Relaxed structures: CaPdRuGe2

In CaPdRuGe2, one Pd atom in 5 was replaced by Cu, In or Pt. All runs used one cell of 25 atoms, in which the atoms and the lattice relaxed.

CaPdRuGe2 (I-4m2), relaxed in r2SCAN+rVV10+SOC:
{"group": "I-4m2", "cell": {"a": 4.138, "c": 10.478}, "sites": [["Ca", "2a", 0, 0, 0], ["Ge", "4e", 0, 0, 0.376], ["Pd", "2c", 0, 0.5, 0.25], ["Ru", "2d", 0, 0.5, 0.75]]}

CaPdRuGe2 (I-4m2), relaxed in HSE06:
{"group": "I-4m2", "cell": {"a": 4.154, "c": 10.477}, "sites": [["Ca", "2a", 0, 0, 0], ["Ge", "4e", 0, 0, 0.3744], ["Pd", "2c", 0, 0.5, 0.25], ["Ru", "2d", 0, 0.5, 0.75]]}

CaPdRuGe2 (I-4m2), relaxed in HISS:
{"group": "I-4m2", "cell": {"a": 4.15, "c": 10.399}, "sites": [["Ca", "2a", 0, 0, 0], ["Ge", "4e", 0, 0, 0.374], ["Pd", "2c", 0, 0.5, 0.25], ["Ru", "2d", 0, 0.5, 0.75]]}

Cu substituting for Pd in CaPdRuGe2 (I-4m2), 1 in 5, relaxed in r2SCAN:
{"group": "I-4", "cell": {"a": 9.227, "c": 10.587}, "sites": [["Ca", "2a", 0, 0, 0], ["Ca", "8g", 0.101, 0.7013, 0.4984], ["Cu", "2d", 0, 0.5, 0.75], ["Ge", "4e", 0, 0, 0.3751], ["Ge", "8g", 0.0979, 0.6964, 0.8771], ["Ge", "8g", 0.1006, 0.7002, 0.1246], ["Pd", "8g", 0.1009, 0.1989, 0.2485], ["Ru", "2c", 0, 0.5, 0.25], ["Ru", "8g", 0.0989, 0.2033, 0.75]]}

Cu substituting for Pd in CaPdRuGe2 (I-4m2), 1 in 5, relaxed in PBEsol:
{"group": "I-4", "cell": {"a": 9.166, "c": 10.522}, "sites": [["Ca", "2a", 0, 0, 0], ["Ca", "8g", 0.101, 0.7013, 0.4984], ["Cu", "2d", 0, 0.5, 0.75], ["Ge", "4e", 0, 0, 0.3762], ["Ge", "8g", 0.0979, 0.6963, 0.878], ["Ge", "8g", 0.1008, 0.7001, 0.1237], ["Pd", "8g", 0.1008, 0.1988, 0.2484], ["Ru", "2c", 0, 0.5, 0.25], ["Ru", "8g", 0.099, 0.2032, 0.75]]}

Cu substituting for Pd in CaPdRuGe2 (I-4m2), 1 in 5, relaxed in r2SCAN+rVV10+SOC:
{"group": "I-4", "cell": {"a": 9.195, "c": 10.536}, "sites": [["Ca", "2a", 0, 0, 0], ["Ca", "8g", 0.101, 0.7013, 0.4983], ["Cu", "2d", 0, 0.5, 0.75], ["Ge", "4e", 0, 0, 0.3758], ["Ge", "8g", 0.0979, 0.6962, 0.8776], ["Ge", "8g", 0.1006, 0.7002, 0.124], ["Pd", "8g", 0.1009, 0.1989, 0.2485], ["Ru", "2c", 0, 0.5, 0.25], ["Ru", "8g", 0.0989, 0.2032, 0.75]]}

Cu substituting for Pd in CaPdRuGe2 (I-4m2), 1 in 5, relaxed in HSE06:
{"group": "I-4", "cell": {"a": 9.218, "c": 10.575}, "sites": [["Ca", "2a", 0, 0, 0], ["Ca", "8g", 0.1008, 0.7014, 0.4981], ["Cu", "2d", 0, 0.5, 0.75], ["Ge", "4e", 0, 0, 0.3743], ["Ge", "8g", 0.0983, 0.6978, 0.877], ["Ge", "8g", 0.1009, 0.7002, 0.1258], ["Pd", "8g", 0.1004, 0.1987, 0.2487], ["Ru", "2c", 0, 0.5, 0.25], ["Ru", "8g", 0.0989, 0.2037, 0.7497]]}

Cu substituting for Pd in CaPdRuGe2 (I-4m2), 1 in 5, relaxed in HISS:
{"group": "I-4", "cell": {"a": 9.205, "c": 10.5}, "sites": [["Ca", "2a", 0, 0, 0], ["Ca", "8g", 0.1008, 0.7014, 0.498], ["Cu", "2d", 0, 0.5, 0.75], ["Ge", "4e", 0, 0, 0.374], ["Ge", "8g", 0.0983, 0.6978, 0.8769], ["Ge", "8g", 0.1008, 0.7002, 0.126], ["Pd", "8g", 0.1004, 0.1987, 0.2487], ["Ru", "2c", 0, 0.5, 0.25], ["Ru", "8g", 0.099, 0.2036, 0.7498]]}

In substituting for Pd in CaPdRuGe2 (I-4m2), 1 in 5, relaxed in r2SCAN:
{"group": "I-4", "cell": {"a": 9.297, "c": 10.684}, "sites": [["Ca", "2a", 0, 0, 0], ["Ca", "8g", 0.0988, 0.703, 0.4943], ["Ge", "4e", 0, 0, 0.3753], ["Ge", "8g", 0.1009, 0.7027, 0.1284], ["Ge", "8g", 0.1052, 0.7123, 0.8868], ["In", "2d", 0, 0.5, 0.75], ["Pd", "8g", 0.0999, 0.199, 0.2515], ["Ru", "2c", 0, 0.5, 0.25], ["Ru", "8g", 0.0972, 0.2051, 0.7484]]}

In substituting for Pd in CaPdRuGe2 (I-4m2), 1 in 5, relaxed in PBEsol:
{"group": "I-4", "cell": {"a": 9.217, "c": 10.651}, "sites": [["Ca", "2a", 0, 0, 0], ["Ca", "8g", 0.0985, 0.7025, 0.4945], ["Ge", "4e", 0, 0, 0.3769], ["Ge", "8g", 0.1011, 0.703, 0.1277], ["Ge", "8g", 0.1053, 0.7136, 0.8882], ["In", "2d", 0, 0.5, 0.75], ["Pd", "8g", 0.0994, 0.1986, 0.2519], ["Ru", "2c", 0, 0.5, 0.25], ["Ru", "8g", 0.0972, 0.2061, 0.7477]]}

In substituting for Pd in CaPdRuGe2 (I-4m2), 1 in 5, relaxed in r2SCAN+rVV10+SOC:
{"group": "I-4", "cell": {"a": 9.25, "c": 10.66}, "sites": [["Ca", "2a", 0, 0, 0], ["Ca", "8g", 0.0987, 0.7027, 0.4944], ["Ge", "4e", 0, 0, 0.3763], ["Ge", "8g", 0.1011, 0.7027, 0.1278], ["Ge", "8g", 0.1051, 0.7127, 0.8876], ["In", "2d", 0, 0.5, 0.75], ["Pd", "8g", 0.0995, 0.1987, 0.2516], ["Ru", "2c", 0, 0.5, 0.25], ["Ru", "8g", 0.0973, 0.2056, 0.748]]}

In substituting for Pd in CaPdRuGe2 (I-4m2), 1 in 5, relaxed in HSE06:
{"group": "I-4", "cell": {"a": 9.257, "c": 10.712}, "sites": [["Ca", "2a", 0, 0, 0], ["Ca", "8g", 0.0985, 0.703, 0.4939], ["Ge", "4e", 0, 0, 0.375], ["Ge", "8g", 0.1015, 0.7027, 0.1291], ["Ge", "8g", 0.1051, 0.7138, 0.8877], ["In", "2d", 0, 0.5, 0.75], ["Pd", "8g", 0.099, 0.1983, 0.2515], ["Ru", "2c", 0, 0.5, 0.25], ["Ru", "8g", 0.0975, 0.2066, 0.7479]]}

In substituting for Pd in CaPdRuGe2 (I-4m2), 1 in 5, relaxed in HISS:
{"group": "I-4", "cell": {"a": 9.228, "c": 10.657}, "sites": [["Ca", "2a", 0, 0, 0], ["Ca", "8g", 0.0985, 0.7032, 0.4935], ["Ge", "4e", 0, 0, 0.3751], ["Ge", "8g", 0.1014, 0.7026, 0.1289], ["Ge", "8g", 0.1048, 0.7136, 0.888], ["In", "2d", 0, 0.5, 0.75], ["Pd", "8g", 0.099, 0.1982, 0.2516], ["Ru", "2c", 0, 0.5, 0.25], ["Ru", "8g", 0.0979, 0.2065, 0.7479]]}

Pt substituting for Pd in CaPdRuGe2 (I-4m2), 1 in 5, relaxed in r2SCAN:
{"group": "I-4", "cell": {"a": 9.292, "c": 10.508}, "sites": [["Ca", "2a", 0, 0, 0], ["Ca", "8g", 0.0997, 0.6998, 0.5004], ["Ge", "4e", 0, 0, 0.3752], ["Ge", "8g", 0.0998, 0.6999, 0.1247], ["Ge", "8g", 0.1002, 0.7001, 0.8757], ["Pd", "8g", 0.0999, 0.2001, 0.2502], ["Pt", "2d", 0, 0.5, 0.75], ["Ru", "2c", 0, 0.5, 0.25], ["Ru", "8g", 0.1001, 0.1998, 0.7503]]}

Pt substituting for Pd in CaPdRuGe2 (I-4m2), 1 in 5, relaxed in PBEsol:
{"group": "I-4", "cell": {"a": 9.232, "c": 10.449}, "sites": [["Ca", "2a", 0, 0, 0], ["Ca", "8g", 0.0996, 0.6998, 0.5004], ["Ge", "4e", 0, 0, 0.3763], ["Ge", "8g", 0.0998, 0.6999, 0.1238], ["Ge", "8g", 0.1004, 0.7004, 0.8769], ["Pd", "8g", 0.0999, 0.2001, 0.2503], ["Pt", "2d", 0, 0.5, 0.75], ["Ru", "2c", 0, 0.5, 0.25], ["Ru", "8g", 0.1001, 0.1999, 0.7502]]}

Pt substituting for Pd in CaPdRuGe2 (I-4m2), 1 in 5, relaxed in r2SCAN+rVV10+SOC:
{"group": "I-4", "cell": {"a": 9.257, "c": 10.466}, "sites": [["Ca", "2a", 0, 0, 0], ["Ca", "8g", 0.0997, 0.6998, 0.5004], ["Ge", "4e", 0, 0, 0.3758], ["Ge", "8g", 0.0998, 0.6999, 0.1242], ["Ge", "8g", 0.1002, 0.7, 0.8764], ["Pd", "8g", 0.1, 0.2, 0.2502], ["Pt", "2d", 0, 0.5, 0.75], ["Ru", "2c", 0, 0.5, 0.25], ["Ru", "8g", 0.1001, 0.1999, 0.7502]]}

Pt substituting for Pd in CaPdRuGe2 (I-4m2), 1 in 5, relaxed in HSE06:
{"group": "I-4", "cell": {"a": 9.293, "c": 10.468}, "sites": [["Ca", "2a", 0, 0, 0], ["Ca", "8g", 0.0997, 0.6998, 0.5003], ["Ge", "4e", 0, 0, 0.3741], ["Ge", "8g", 0.0999, 0.7, 0.1259], ["Ge", "8g", 0.1001, 0.6999, 0.875], ["Pd", "8g", 0.1001, 0.2, 0.25], ["Pt", "2d", 0, 0.5, 0.75], ["Ru", "2c", 0, 0.5, 0.25], ["Ru", "8g", 0.1, 0.1999, 0.7502]]}

Pt substituting for Pd in CaPdRuGe2 (I-4m2), 1 in 5, relaxed in HISS:
{"group": "I-4", "cell": {"a": 9.283, "c": 10.388}, "sites": [["Ca", "2a", 0, 0, 0], ["Ca", "8g", 0.0997, 0.6998, 0.5002], ["Ge", "4e", 0, 0, 0.3736], ["Ge", "8g", 0.0999, 0.7, 0.1263], ["Ge", "8g", 0.0999, 0.6996, 0.8746], ["Pd", "8g", 0.1002, 0.2, 0.2499], ["Pt", "2d", 0, 0.5, 0.75], ["Ru", "2c", 0, 0.5, 0.25], ["Ru", "8g", 0.1, 0.1999, 0.7502]]}
